Relaxed structures: CuGaS2

In CuGaS2, one Ga atom in 8 was replaced by Na or Ta. All runs used one cell of 32 atoms, in which the atoms and the lattice relaxed.

CuGaS2 (I-42d), relaxed in SOGGA (VASP):
{"group": "I-42d", "cell": {"a": 5.262, "c": 10.436}, "sites": [["Cu", "4a", 0, 0, 0], ["Ga", "4b", 0, 0, 0.5], ["S", "8d", 0.2458, 0.75, 0.125]]}

Na substituting for Ga in CuGaS2 (I-42d), 1 in 8, spin-polarized, relaxed in r2SCAN (VASP):
{"group": "I-4", "cell": {"a": 7.524, "c": 21.466}, "sites": [["Cu", "4e", 0, 0, 0.2466], ["Cu", "4f", 0, 0.5, 0.0065], ["Cu", "8g", 0.2464, 0.748, 0.8779], ["Ga", "2a", 0, 0, 0], ["Ga", "2b", 0, 0, 0.5], ["Ga", "2d", 0, 0.5, 0.75], ["Ga", "8g", 0.2383, 0.2481, 0.876], ["Na", "2c", 0, 0.5, 0.25], ["S", "8g", 0.001, 0.7496, 0.6873], ["S", "8g", 0.0026, 0.741, 0.9427], ["S", "8g", 0.0028, 0.2282, 0.1788], ["S", "8g", 0.0032, 0.2451, 0.4357]]}

Na substituting for Ga in CuGaS2 (I-42d), 1 in 8, spin-polarized, relaxed in PBEsol (VASP):
{"group": "I-4", "cell": {"a": 7.469, "c": 21.395}, "sites": [["Cu", "4e", 0, 0, 0.2478], ["Cu", "4f", 0, 0.5, 0.0068], ["Cu", "8g", 0.2455, 0.2544, 0.622], ["Ga", "2a", 0, 0, 0], ["Ga", "2b", 0, 0, 0.5], ["Ga", "2d", 0, 0.5, 0.75], ["Ga", "8g", 0.2382, 0.2475, 0.8759], ["Na", "2c", 0, 0.5, 0.25], ["S", "8g", 0.0005, 0.2482, 0.6874], ["S", "8g", 0.0011, 0.2468, 0.4354], ["S", "8g", 0.0041, 0.7388, 0.9427], ["S", "8g", 0.0056, 0.2256, 0.1789]]}

Na substituting for Ga in CuGaS2 (I-42d), 1 in 8, spin-polarized, relaxed in SOGGA (VASP):
{"group": "I-4", "cell": {"a": 7.434, "c": 21.325}, "sites": [["Cu", "4e", 0, 0, 0.248], ["Cu", "4f", 0, 0.5, 0.0073], ["Cu", "8g", 0.2447, 0.255, 0.6218], ["Ga", "2a", 0, 0, 0], ["Ga", "2b", 0, 0, 0.5], ["Ga", "2d", 0, 0.5, 0.75], ["Ga", "8g", 0.2376, 0.2475, 0.8759], ["Na", "2c", 0, 0.5, 0.25], ["S", "8g", 0.0005, 0.248, 0.6874], ["S", "8g", 0.0011, 0.2466, 0.4352], ["S", "8g", 0.0044, 0.7382, 0.943], ["S", "8g", 0.0063, 0.225, 0.1787]]}

Ta substituting for Ga in CuGaS2 (I-42d), 1 in 8, spin-polarized, relaxed in r2SCAN (VASP) (doubtful: two programs disagree under PBEsol):
{"group": "I-4", "cell": {"a": 7.534, "c": 21.186}, "sites": [["Cu", "4e", 0, 0, 0.25], ["Cu", "4f", 0, 0.5, 0.0029], ["Cu", "8g", 0.2497, 0.7497, 0.3751], ["Ga", "2a", 0, 0, 0], ["Ga", "2b", 0, 0, 0.5], ["Ga", "2d", 0, 0.5, 0.75], ["Ga", "8g", 0.2435, 0.2528, 0.8769], ["S", "8g", 0.0002, 0.7493, 0.6874], ["S", "8g", 0.0018, 0.2478, 0.4368], ["S", "8g", 0.0027, 0.7577, 0.185], ["S", "8g", 0.0047, 0.747, 0.9395], ["Ta", "2c", 0, 0.5, 0.25]]}

Ta substituting for Ga in CuGaS2 (I-42d), 1 in 8, spin-polarized, relaxed in PBEsol (VASP) (doubtful: two programs disagree under PBEsol):
{"group": "I-4", "cell": {"a": 7.481, "c": 21.138}, "sites": [["Cu", "4e", 0, 0, 0.2501], ["Cu", "4f", 0, 0.5, 0.0026], ["Cu", "8g", 0.249, 0.7503, 0.375], ["Ga", "2a", 0, 0, 0], ["Ga", "2b", 0, 0, 0.5], ["Ga", "2d", 0, 0.5, 0.75], ["Ga", "8g", 0.2433, 0.253, 0.8769], ["S", "8g", 0.0001, 0.75, 0.4368], ["S", "8g", 0.0003, 0.7574, 0.1857], ["S", "8g", 0.0017, 0.2487, 0.6876], ["S", "8g", 0.0077, 0.7454, 0.9393], ["Ta", "2c", 0, 0.5, 0.25]]}

Ta substituting for Ga in CuGaS2 (I-42d), 1 in 8, spin-polarized, relaxed in SOGGA (VASP):
{"group": "I-4", "cell": {"a": 7.448, "c": 21.054}, "sites": [["Cu", "4e", 0, 0, 0.2501], ["Cu", "4f", 0, 0.5, 0.0029], ["Cu", "8g", 0.249, 0.7498, 0.3748], ["Ga", "2a", 0, 0, 0], ["Ga", "2b", 0, 0, 0.5], ["Ga", "2d", 0, 0.5, 0.75], ["Ga", "8g", 0.2429, 0.2532, 0.8769], ["S", "8g", 0.0002, 0.75, 0.4367], ["S", "8g", 0.0005, 0.7582, 0.1856], ["S", "8g", 0.0018, 0.2485, 0.6876], ["S", "8g", 0.0082, 0.745, 0.9394], ["Ta", "2c", 0, 0.5, 0.25]]}
